Relaxed structures: Li3SmBi2

Films of Li3SmBi2 with (11-20) faces were cut to different thicknesses. Each has the bulk's composition, and bare surfaces. The in-plane lattice was held at the bulk's, and all atoms relaxed.

The (11-20) surface of Li3SmBi2 (P-3m1), 4.7 Å film, spin-polarized, relaxed in PBEsol:
12
Lattice="7.3039 0 0 0 8.1084 0 0 0 15.3408" pbc="T T F"
Li 6.168 1.1 6.163
Li 1.136 7.008 6.163
Bi 1.632 1.665 6.553
Bi 5.672 6.444 6.553
Li 0 4.054 6.847
Sm 3.652 4.054 7.013
Sm 3.652 0 8.328
Li 0 0 8.494
Bi 5.672 2.389 8.788
Bi 1.632 5.719 8.788
Li 1.136 2.954 9.178
Li 6.168 5.154 9.178

The (11-20) surface of Li3SmBi2 (P-3m1), 7.0 Å film, spin-polarized, relaxed in PBEsol:
18
Lattice="7.3039 0 0 0 8.1084 0 0 0 17.6816" pbc="T T F"
Li 6.298 1.115 6.378
Bi 1.833 1.524 6.434
Bi 5.47 6.584 6.434
Li 1.006 6.994 6.378
Li 0 4.054 6.794
Sm 3.652 4.054 6.768
Li 0 0 8.841
Sm 3.652 0 8.841
Bi 5.62 2.579 8.841
Li 1.207 2.687 8.841
Li 6.097 5.421 8.841
Bi 1.684 5.529 8.841
Li 0 4.054 10.887
Sm 3.652 4.054 10.914
Bi 1.833 1.524 11.247
Bi 5.47 6.584 11.247
Li 6.298 1.115 11.304
Li 1.006 6.994 11.304

The (11-20) surface of Li3SmBi2 (P-3m1), 9.4 Å film, spin-polarized, relaxed in PBEsol:
24
Lattice="7.3039 0 0 0 8.1084 0 0 0 20.0223" pbc="T T F"
Li 6.233 1.127 6.304
Li 1.071 6.981 6.304
Bi 1.742 1.553 6.515
Bi 5.562 6.555 6.515
Sm 3.652 4.054 6.713
Li 0 4.054 6.78
Li 0 0 8.709
Sm 3.652 0 8.71
Bi 5.535 2.627 8.746
Bi 1.769 5.481 8.746
Li 1.137 2.738 8.965
Li 6.167 5.37 8.965
Li 6.167 1.316 11.057
Li 1.137 6.792 11.057
Bi 1.769 1.427 11.276
Li 0 4.054 11.313
Sm 3.652 4.054 11.312
Bi 5.535 6.681 11.276
Li 0 0 13.242
Sm 3.652 0 13.309
Bi 5.562 2.501 13.507
Bi 1.742 5.607 13.507
Li 1.071 2.927 13.719
Li 6.233 5.181 13.719
